Relaxed structures: SbS2

Biaxial strain was applied to SbS2 in the (001) plane. Positive strain is tensile. The atoms and the rest of the lattice relaxed, so that the only stress is the imposed one.

SbS2 (C2/m), relaxed in r2SCAN+D3(BJ) (our DFT code):
{"group": "C2/m", "cell": {"a": 13.676, "b": 3.923, "c": 5.498, "beta": 109.25}, "sites": [["S", "4i", 0.0057, 0.5, 0.3178], ["S", "4i", 0.2186, 0, 0.7259], ["Sb", "4i", 0.1413, 0, 0.2556]]}

SbS2 (C2/m), relaxed in optB86b-vdW (VASP):
{"group": "C2/m", "cell": {"a": 13.681, "b": 3.937, "c": 5.439, "beta": 109.47}, "sites": [["S", "4i", 0.0038, 0.5, 0.312], ["S", "4i", 0.2174, 0, 0.7292], ["Sb", "4i", 0.141, 0, 0.2441]]}

SbS2 (C2/m), relaxed in SCAN+rVV10 (VASP):
{"group": "C2/m", "cell": {"a": 13.705, "b": 3.936, "c": 5.474, "beta": 109.2}, "sites": [["S", "4i", 0.0053, 0.5, 0.3171], ["S", "4i", 0.2185, 0, 0.7277], ["Sb", "4i", 0.1414, 0, 0.253]]}

SbS2 (C2/m), relaxed in r2SCAN+rVV10+SOC (our DFT code):
{"group": "C2/m", "cell": {"a": 13.693, "b": 3.927, "c": 5.511, "beta": 109.34}, "sites": [["S", "4i", 0.0054, 0.5, 0.3177], ["S", "4i", 0.2185, 0, 0.7258], ["Sb", "4i", 0.1411, 0, 0.256]]}

SbS2 (C2/m), relaxed in HSE06+D3(BJ) (our DFT code):
{"group": "C2/m", "cell": {"a": 13.35, "b": 3.876, "c": 5.337, "beta": 110.12}, "sites": [["S", "4i", 0.0032, 0.5, 0.3111], ["S", "4i", 0.2179, 0, 0.7275], ["Sb", "4i", 0.1398, 0, 0.2403]]}

SbS2 (C2/m), relaxed in LDA (CP2K):
{"group": "C2/m", "cell": {"a": 13.43, "b": 3.885, "c": 5.347, "beta": 109.8}, "sites": [["S", "4i", 0.0021, 0.5, 0.3091], ["S", "4i", 0.2169, 0, 0.7318], ["Sb", "4i", 0.14, 0, 0.2395]]}

SbS2 (C2/m), -1% biaxial strain in the (001) plane, relaxed in r2SCAN+D3(BJ) (our DFT code):
{"group": "C2/m", "cell": {"a": 13.537, "b": 3.884, "c": 5.521, "beta": 109.14}, "sites": [["S", "4i", 0.0044, 0.5, 0.3173], ["S", "4i", 0.2168, 0, 0.7235], ["Sb", "4i", 0.141, 0, 0.2542]]}

SbS2 (C2/m), -1% biaxial strain in the (001) plane, relaxed in rVV10 (our DFT code):
{"group": "C2/m", "cell": {"a": 13.776, "b": 3.975, "c": 5.53, "beta": 108.26}, "sites": [["S", "4i", 0.0043, 0.5, 0.3144], ["S", "4i", 0.216, 0, 0.7274], ["Sb", "4i", 0.1424, 0, 0.2515]]}

SbS2 (C2/m), -1% biaxial strain in the (001) plane, relaxed in optB86b-vdW (VASP):
{"group": "C2/m", "cell": {"a": 13.543, "b": 3.898, "c": 5.461, "beta": 109.35}, "sites": [["S", "4i", 0.0024, 0.5, 0.3115], ["S", "4i", 0.2156, 0, 0.7268], ["Sb", "4i", 0.1408, 0, 0.2429]]}

SbS2 (C2/m), -1% biaxial strain in the (001) plane, relaxed in SCAN+rVV10 (VASP):
{"group": "C2/m", "cell": {"a": 13.567, "b": 3.896, "c": 5.497, "beta": 109.03}, "sites": [["S", "4i", 0.004, 0.5, 0.3166], ["S", "4i", 0.2166, 0, 0.7243], ["Sb", "4i", 0.1412, 0, 0.2512]]}

SbS2 (C2/m), -1% biaxial strain in the (001) plane, relaxed in r2SCAN+rVV10+SOC (our DFT code):
{"group": "C2/m", "cell": {"a": 13.554, "b": 3.888, "c": 5.535, "beta": 109.22}, "sites": [["S", "4i", 0.0041, 0.5, 0.3172], ["S", "4i", 0.2168, 0, 0.7233], ["Sb", "4i", 0.1409, 0, 0.2547]]}

SbS2 (C2/m), -1% biaxial strain in the (001) plane, relaxed in HSE06+D3(BJ) (our DFT code):
{"group": "C2/m", "cell": {"a": 13.215, "b": 3.838, "c": 5.359, "beta": 110.02}, "sites": [["S", "4i", 0.0018, 0.5, 0.3107], ["S", "4i", 0.2161, 0, 0.7252], ["Sb", "4i", 0.1395, 0, 0.2392]]}

SbS2 (C2/m), -1% biaxial strain in the (001) plane, relaxed in LDA (CP2K):
{"group": "C2/m", "cell": {"a": 13.294, "b": 3.847, "c": 5.373, "beta": 109.66}, "sites": [["S", "4i", 0.0005, 0.5, 0.3086], ["S", "4i", 0.215, 0, 0.7294], ["Sb", "4i", 0.1397, 0, 0.239]]}

SbS2 (C2/m), -0.5% biaxial strain in the (001) plane, relaxed in r2SCAN+D3(BJ) (our DFT code):
{"group": "C2/m", "cell": {"a": 13.605, "b": 3.903, "c": 5.51, "beta": 109.2}, "sites": [["S", "4i", 0.0051, 0.5, 0.3175], ["S", "4i", 0.2177, 0, 0.7247], ["Sb", "4i", 0.1411, 0, 0.2549]]}

SbS2 (C2/m), -0.5% biaxial strain in the (001) plane, relaxed in rVV10 (our DFT code):
{"group": "C2/m", "cell": {"a": 13.846, "b": 3.996, "c": 5.518, "beta": 108.34}, "sites": [["S", "4i", 0.005, 0.5, 0.3145], ["S", "4i", 0.217, 0, 0.7286], ["Sb", "4i", 0.1424, 0, 0.2521]]}

SbS2 (C2/m), -0.5% biaxial strain in the (001) plane, relaxed in optB86b-vdW (VASP):
{"group": "C2/m", "cell": {"a": 13.612, "b": 3.918, "c": 5.45, "beta": 109.41}, "sites": [["S", "4i", 0.0031, 0.5, 0.3118], ["S", "4i", 0.2165, 0, 0.728], ["Sb", "4i", 0.1409, 0, 0.2435]]}

SbS2 (C2/m), -0.5% biaxial strain in the (001) plane, relaxed in SCAN+rVV10 (VASP):
{"group": "C2/m", "cell": {"a": 13.636, "b": 3.916, "c": 5.486, "beta": 109.17}, "sites": [["S", "4i", 0.0046, 0.5, 0.317], ["S", "4i", 0.2177, 0, 0.7265], ["Sb", "4i", 0.1412, 0, 0.2523]]}

SbS2 (C2/m), -0.5% biaxial strain in the (001) plane, relaxed in r2SCAN+rVV10+SOC (our DFT code):
{"group": "C2/m", "cell": {"a": 13.623, "b": 3.907, "c": 5.523, "beta": 109.28}, "sites": [["S", "4i", 0.0047, 0.5, 0.3175], ["S", "4i", 0.2176, 0, 0.7246], ["Sb", "4i", 0.141, 0, 0.2554]]}

SbS2 (C2/m), -0.5% biaxial strain in the (001) plane, relaxed in HSE06+D3(BJ) (our DFT code):
{"group": "C2/m", "cell": {"a": 13.282, "b": 3.857, "c": 5.349, "beta": 110.09}, "sites": [["S", "4i", 0.0025, 0.5, 0.3109], ["S", "4i", 0.217, 0, 0.7263], ["Sb", "4i", 0.1396, 0, 0.2398]]}

SbS2 (C2/m), -0.5% biaxial strain in the (001) plane, relaxed in LDA (CP2K):
{"group": "C2/m", "cell": {"a": 13.362, "b": 3.866, "c": 5.36, "beta": 109.73}, "sites": [["S", "4i", 0.0013, 0.5, 0.3089], ["S", "4i", 0.2159, 0, 0.7306], ["Sb", "4i", 0.1398, 0, 0.2393]]}

SbS2 (C2/m), +0.5% biaxial strain in the (001) plane, relaxed in r2SCAN+D3(BJ) (our DFT code):
{"group": "C2/m", "cell": {"a": 13.742, "b": 3.943, "c": 5.487, "beta": 109.32}, "sites": [["S", "4i", 0.0064, 0.5, 0.318], ["S", "4i", 0.2195, 0, 0.7272], ["Sb", "4i", 0.1414, 0, 0.2563]]}

SbS2 (C2/m), +0.5% biaxial strain in the (001) plane, relaxed in rVV10 (our DFT code):
{"group": "C2/m", "cell": {"a": 13.985, "b": 4.036, "c": 5.493, "beta": 108.52}, "sites": [["S", "4i", 0.0063, 0.5, 0.315], ["S", "4i", 0.2189, 0, 0.7311], ["Sb", "4i", 0.1426, 0, 0.2531]]}

SbS2 (C2/m), +0.5% biaxial strain in the (001) plane, relaxed in optB86b-vdW (VASP):
{"group": "C2/m", "cell": {"a": 13.749, "b": 3.957, "c": 5.427, "beta": 109.54}, "sites": [["S", "4i", 0.0045, 0.5, 0.3123], ["S", "4i", 0.2184, 0, 0.7304], ["Sb", "4i", 0.1411, 0, 0.2445]]}

SbS2 (C2/m), +0.5% biaxial strain in the (001) plane, relaxed in SCAN+rVV10 (VASP):
{"group": "C2/m", "cell": {"a": 13.773, "b": 3.955, "c": 5.461, "beta": 109.07}, "sites": [["S", "4i", 0.0065, 0.5, 0.3178], ["S", "4i", 0.219, 0, 0.7284], ["Sb", "4i", 0.1419, 0, 0.2535]]}

SbS2 (C2/m), +0.5% biaxial strain in the (001) plane, relaxed in r2SCAN+rVV10+SOC (our DFT code):
{"group": "C2/m", "cell": {"a": 13.76, "b": 3.947, "c": 5.5, "beta": 109.41}, "sites": [["S", "4i", 0.0061, 0.5, 0.3179], ["S", "4i", 0.2194, 0, 0.727], ["Sb", "4i", 0.1413, 0, 0.2567]]}

SbS2 (C2/m), +0.5% biaxial strain in the (001) plane, relaxed in HSE06+D3(BJ) (our DFT code):
{"group": "C2/m", "cell": {"a": 13.415, "b": 3.896, "c": 5.329, "beta": 110.22}, "sites": [["S", "4i", 0.0039, 0.5, 0.3114], ["S", "4i", 0.2189, 0, 0.7287], ["Sb", "4i", 0.1399, 0, 0.2409]]}

SbS2 (C2/m), +0.5% biaxial strain in the (001) plane, relaxed in LDA (CP2K):
{"group": "C2/m", "cell": {"a": 13.496, "b": 3.905, "c": 5.333, "beta": 109.86}, "sites": [["S", "4i", 0.0029, 0.5, 0.3094], ["S", "4i", 0.2178, 0, 0.733], ["Sb", "4i", 0.1401, 0, 0.2398]]}

SbS2 (C2/m), +1% biaxial strain in the (001) plane, relaxed in r2SCAN+D3(BJ) (our DFT code):
{"group": "C2/m", "cell": {"a": 13.811, "b": 3.962, "c": 5.476, "beta": 109.39}, "sites": [["S", "4i", 0.007, 0.5, 0.3184], ["S", "4i", 0.2205, 0, 0.7284], ["Sb", "4i", 0.1415, 0, 0.257]]}

SbS2 (C2/m), +1% biaxial strain in the (001) plane, relaxed in rVV10 (our DFT code):
{"group": "C2/m", "cell": {"a": 14.055, "b": 4.056, "c": 5.48, "beta": 108.61}, "sites": [["S", "4i", 0.007, 0.5, 0.3152], ["S", "4i", 0.22, 0, 0.7324], ["Sb", "4i", 0.1427, 0, 0.2536]]}

SbS2 (C2/m), +1% biaxial strain in the (001) plane, relaxed in optB86b-vdW (VASP):
{"group": "C2/m", "cell": {"a": 13.817, "b": 3.977, "c": 5.416, "beta": 109.61}, "sites": [["S", "4i", 0.0052, 0.5, 0.3126], ["S", "4i", 0.2193, 0, 0.7316], ["Sb", "4i", 0.1413, 0, 0.245]]}

SbS2 (C2/m), +1% biaxial strain in the (001) plane, relaxed in SCAN+rVV10 (VASP):
{"group": "C2/m", "cell": {"a": 13.841, "b": 3.975, "c": 5.447, "beta": 109.02}, "sites": [["S", "4i", 0.0074, 0.5, 0.3181], ["S", "4i", 0.2197, 0, 0.7293], ["Sb", "4i", 0.1422, 0, 0.254]]}

SbS2 (C2/m), +1% biaxial strain in the (001) plane, relaxed in r2SCAN+rVV10+SOC (our DFT code):
{"group": "C2/m", "cell": {"a": 13.829, "b": 3.966, "c": 5.489, "beta": 109.49}, "sites": [["S", "4i", 0.0067, 0.5, 0.3182], ["S", "4i", 0.2204, 0, 0.7282], ["Sb", "4i", 0.1414, 0, 0.2573]]}

SbS2 (C2/m), +1% biaxial strain in the (001) plane, relaxed in HSE06+D3(BJ) (our DFT code):
{"group": "C2/m", "cell": {"a": 13.482, "b": 3.915, "c": 5.319, "beta": 110.29}, "sites": [["S", "4i", 0.0046, 0.5, 0.3117], ["S", "4i", 0.2199, 0, 0.7298], ["Sb", "4i", 0.14, 0, 0.2415]]}

SbS2 (C2/m), +1% biaxial strain in the (001) plane, relaxed in LDA (CP2K):
{"group": "C2/m", "cell": {"a": 13.563, "b": 3.925, "c": 5.32, "beta": 109.93}, "sites": [["S", "4i", 0.0037, 0.5, 0.3097], ["S", "4i", 0.2188, 0, 0.7342], ["Sb", "4i", 0.1403, 0, 0.24]]}

SbS2 (C2/m), +1% biaxial strain in the (001) plane, other dimensions held, relaxed in rVV10 (our DFT code):
{"group": "C2/m", "cell": {"a": 14.056, "b": 4.056, "c": 5.51, "beta": 108.61}, "sites": [["S", "4i", 0.0069, 0.5, 0.3161], ["S", "4i", 0.2198, 0, 0.7317], ["Sb", "4i", 0.1427, 0, 0.2557]]}

SbS2 (C2/m), +1% biaxial strain in the (001) plane, other dimensions held, relaxed in optB86b-vdW (VASP):
{"group": "C2/m", "cell": {"a": 13.819, "b": 3.977, "c": 5.444, "beta": 109.64}, "sites": [["S", "4i", 0.0051, 0.5, 0.3134], ["S", "4i", 0.2193, 0, 0.731], ["Sb", "4i", 0.1412, 0, 0.2471]]}

SbS2 (C2/m), +1% biaxial strain in the (001) plane, other dimensions held, relaxed in SCAN+rVV10 (VASP):
{"group": "C2/m", "cell": {"a": 13.843, "b": 3.975, "c": 5.48, "beta": 109.37}, "sites": [["S", "4i", 0.0069, 0.5, 0.3188], ["S", "4i", 0.2201, 0, 0.7289], ["Sb", "4i", 0.1417, 0, 0.2556]]}

SbS2 (C2/m), +1% biaxial strain in the (001) plane, other dimensions held, relaxed in r2SCAN+rVV10+SOC (our DFT code):
{"group": "C2/m", "cell": {"a": 13.83, "b": 3.966, "c": 5.517, "beta": 109.51}, "sites": [["S", "4i", 0.0066, 0.5, 0.3191], ["S", "4i", 0.2204, 0, 0.7275], ["Sb", "4i", 0.1413, 0, 0.259]]}

SbS2 (C2/m), +1% biaxial strain in the (001) plane, other dimensions held, relaxed in LDA (CP2K):
{"group": "C2/m", "cell": {"a": 13.564, "b": 3.925, "c": 5.352, "beta": 109.96}, "sites": [["S", "4i", 0.0035, 0.5, 0.3106], ["S", "4i", 0.2188, 0, 0.7335], ["Sb", "4i", 0.1402, 0, 0.2424]]}
